TmNiO3 (Pnma)

The starting structure is Materials Project mp-1106304.

Method
VASP relaxed the atoms and the lattice in PBE+U, with PBE PAW potentials (O, Ni_pv, Tm_3), a 520 eV cutoff, Gaussian smearing of 0.05 eV, U = 6.2 eV on Ni d and 5×4×5 k-points along the computed cell's own vectors. r2SCAN was run once at that geometry, with no U, from the same starting spins. The spins are collinear and spin–orbit coupling is left out, so no moment has an orbital part. An atom's moment is the part within a sphere round it, so the atoms' moments needn't add up to the cell's. In a test, such moments on V to Ni lay typically 0.2 to 0.4 μB from measured ordered moments. In a test, a search of spin orders like the one below ended with antiparallel spins for three in four known antiferromagnets, and with parallel ones for seven in eight ferromagnets.

Computing times, on virtual CPUs of a shared Intel Xeon server
Method | k-points | Work | Runs | Total CPU time
PBE+U (VASP) | 5×4×5 | 1 cell of 20 atoms, relaxed | 10 | 8.9 h
r2SCAN (VASP) | 5×4×5 | 1 cell of 20 atoms, fixed geometry | 1 | 73 min
A total includes any relaxation, mostly from another method's geometry, and further runs for band edges, spin states, other properties or references, whose cells and meshes can differ.

The 4f electrons of Tm are frozen in the core, as in Tm³⁺, so no computed moment includes theirs. By Hund's rules the free ion has 7 μB, from spin and orbit together, and a crystal's field can lower that. In a metal, r2SCAN tends to overstate moments. The PBE+U formation energy is against the pure elements, each relaxed by the same method but with no U on Ni. It includes the fitted corrections of Wang et al. (2021) that the Materials Project uses: −0.687 eV for each O and −2.541 eV for each Ni. In a test on known compounds, such values lay typically 0.05 eV per atom from measured enthalpies, and over 0.18 in one case of ten. It doesn't show whether the crystal is stable against other compounds.

Structure
The crystal is orthorhombic (Pnma). Its 20-atom cell in POSCAR format:
TmNiO3
1.0
5.1511 0 -0.0122
0 5.6138 0
-5.1336 0 7.3917
O Ni Tm
12 4 4
Direct
0.8647 0.963 0.25
0.8647 0.537 0.75
0.1353 0.037 0.75
0.1353 0.463 0.25
0.6377 0.8118 0.4443
0.6377 0.6882 0.9443
0.3623 0.1882 0.5557
0.3623 0.3118 0.0557
0.2491 0.6882 0.5557
0.2491 0.8118 0.0557
0.7509 0.3118 0.4443
0.7509 0.1882 0.9443
0.5 0.5 0.5
0.5 0 0
0 0.5 0
0 0 0.5
0.7263 0.5832 0.25
0.7263 0.9168 0.75
0.2737 0.4168 0.75
0.2737 0.0832 0.25

Spin moments in μB, without the 4f electrons of Tm, in the same order of atoms:
PBE+U: −0.12 −0.12 −0.12 −0.12 −0.10 −0.10 −0.10 −0.10 −0.10 −0.10 −0.10 −0.10 1.36 1.36 1.36 1.36 0.01 0.01 0.01 0.01
r2SCAN: −0.01 −0.01 −0.01 −0.01 0.01 0.01 0.01 0.01 0.01 0.01 0.01 0.01 0.98 0.98 0.98 0.98 0.02 0.02 0.02 0.02

Results
Net spin moment of the 20-atom cell, without the 4f electrons of Tm: PBE+U gives 4.00 μB, r2SCAN gives 4.00 μB
Formation energy: PBE+U gives −2.544 eV/atom
Volume: PBE+U gives 10.67 Å³ per atom

In PBE+U the state given has parallel spins, and no gap or one of under 0.1 eV. Its spins started with sizes of 3 μB on Ni. The crystal was first relaxed from a start with parallel spins, and two other patterns of signs were then tried at that geometry. The first state is the one given. The nearest other had antiparallel spins that cancel, and lay 52 meV per atom of Ni above it. An order that wasn't tried may lie lower. The relaxation kept the symmetry of the atoms and their starting spins. Any distortions of under 0.02 Å were then averaged out. The crystal started in the space group P21/c and ended in Pnma.